Relaxed structures: Sn4GeSi7

In Sn4GeSi7, every Sn atom was replaced by C or Pb. Each began in the structure of Sn4GeSi7, and the atoms and the lattice relaxed within its symmetry.

Sn4GeSi7 (P3m1), unstable to distortion according to a learned potential, relaxed in PBEsol (VASP):
{"group": "P3m1", "cell": {"a": 4.084, "c": 20.373}, "sites": [["Ge", "1b", "1/3", "2/3", 0.7976], ["Si", "1a", 0, 0, 0.2681], ["Si", "1a", 0, 0, 0.6214], ["Si", "1b", "1/3", "2/3", 0.2996], ["Si", "1b", "1/3", "2/3", 0.4153], ["Si", "1b", "1/3", "2/3", 0.9148], ["Si", "1c", "2/3", "1/3", 0.4473], ["Si", "1c", "2/3", "1/3", 0.9475], ["Sn", "1a", 0, 0, 0.1412], ["Sn", "1a", 0, 0, 0.7478], ["Sn", "1c", "2/3", "1/3", 0.0742], ["Sn", "1c", "2/3", "1/3", 0.575]]}

C4GeSi7 (P3m1), unstable to distortion according to a learned potential, relaxed in r2SCAN (VASP):
{"group": "P3m1", "cell": {"a": 3.423, "c": 16.97}, "sites": [["C", "1a", 0, 0, 0.1155], ["C", "1a", 0, 0, 0.7382], ["C", "1c", "2/3", "1/3", 0.0874], ["C", "1c", "2/3", "1/3", 0.5945], ["Ge", "1b", "1/3", "2/3", 0.7766], ["Si", "1a", 0, 0, 0.2254], ["Si", "1a", 0, 0, 0.6279], ["Si", "1b", "1/3", "2/3", 0.2857], ["Si", "1b", "1/3", "2/3", 0.4216], ["Si", "1b", "1/3", "2/3", 0.9174], ["Si", "1c", "2/3", "1/3", 0.4823], ["Si", "1c", "2/3", "1/3", 0.9775]]}

C4GeSi7 (P3m1), unstable to distortion according to a learned potential, relaxed in PBEsol (VASP):
{"group": "P3m1", "cell": {"a": 3.325, "c": 17.352}, "sites": [["C", "1a", 0, 0, 0.1134], ["C", "1a", 0, 0, 0.7375], ["C", "1c", "2/3", "1/3", 0.0871], ["C", "1c", "2/3", "1/3", 0.597], ["Ge", "1b", "1/3", "2/3", 0.775], ["Si", "1a", 0, 0, 0.2216], ["Si", "1a", 0, 0, 0.6289], ["Si", "1b", "1/3", "2/3", 0.2886], ["Si", "1b", "1/3", "2/3", 0.4207], ["Si", "1b", "1/3", "2/3", 0.9133], ["Si", "1c", "2/3", "1/3", 0.4876], ["Si", "1c", "2/3", "1/3", 0.9792]]}

Pb4GeSi7 (P3m1), unstable to distortion according to a learned potential, relaxed in PBEsol (VASP):
{"group": "P3m1", "cell": {"a": 3.729, "c": 25.401}, "sites": [["Ge", "1b", "1/3", "2/3", 0.8196], ["Pb", "1a", 0, 0, 0.1716], ["Pb", "1a", 0, 0, 0.7423], ["Pb", "1c", "2/3", "1/3", 0.056], ["Pb", "1c", "2/3", "1/3", 0.5449], ["Si", "1a", 0, 0, 0.2808], ["Si", "1a", 0, 0, 0.6149], ["Si", "1b", "1/3", "2/3", 0.3135], ["Si", "1b", "1/3", "2/3", 0.4065], ["Si", "1b", "1/3", "2/3", 0.9146], ["Si", "1c", "2/3", "1/3", 0.4387], ["Si", "1c", "2/3", "1/3", 0.9466]]}

Pb4GeSi7 (P3m1), held on the lattice of Sn4GeSi7, relaxed in r2SCAN (VASP):
{"group": "P3m1", "cell": {"a": 4.106, "c": 20.374}, "sites": [["Ge", "1b", "1/3", "2/3", 0.7986], ["Pb", "1a", 0, 0, 0.1475], ["Pb", "1a", 0, 0, 0.7465], ["Pb", "1c", "2/3", "1/3", 0.0705], ["Pb", "1c", "2/3", "1/3", 0.5723], ["Si", "1a", 0, 0, 0.276], ["Si", "1a", 0, 0, 0.6199], ["Si", "1b", "1/3", "2/3", 0.3025], ["Si", "1b", "1/3", "2/3", 0.4162], ["Si", "1b", "1/3", "2/3", 0.9137], ["Si", "1c", "2/3", "1/3", 0.4438], ["Si", "1c", "2/3", "1/3", 0.9426]]}

Pb4GeSi7 (P3m1), held on the lattice of Sn4GeSi7, relaxed in PBEsol (VASP):
{"group": "P3m1", "cell": {"a": 4.086, "c": 20.338}, "sites": [["Ge", "1b", "1/3", "2/3", 0.7998], ["Pb", "1a", 0, 0, 0.149], ["Pb", "1a", 0, 0, 0.7461], ["Pb", "1c", "2/3", "1/3", 0.0694], ["Pb", "1c", "2/3", "1/3", 0.5709], ["Si", "1a", 0, 0, 0.2779], ["Si", "1a", 0, 0, 0.6197], ["Si", "1b", "1/3", "2/3", 0.3025], ["Si", "1b", "1/3", "2/3", 0.4163], ["Si", "1b", "1/3", "2/3", 0.9152], ["Si", "1c", "2/3", "1/3", 0.4423], ["Si", "1c", "2/3", "1/3", 0.941]]}
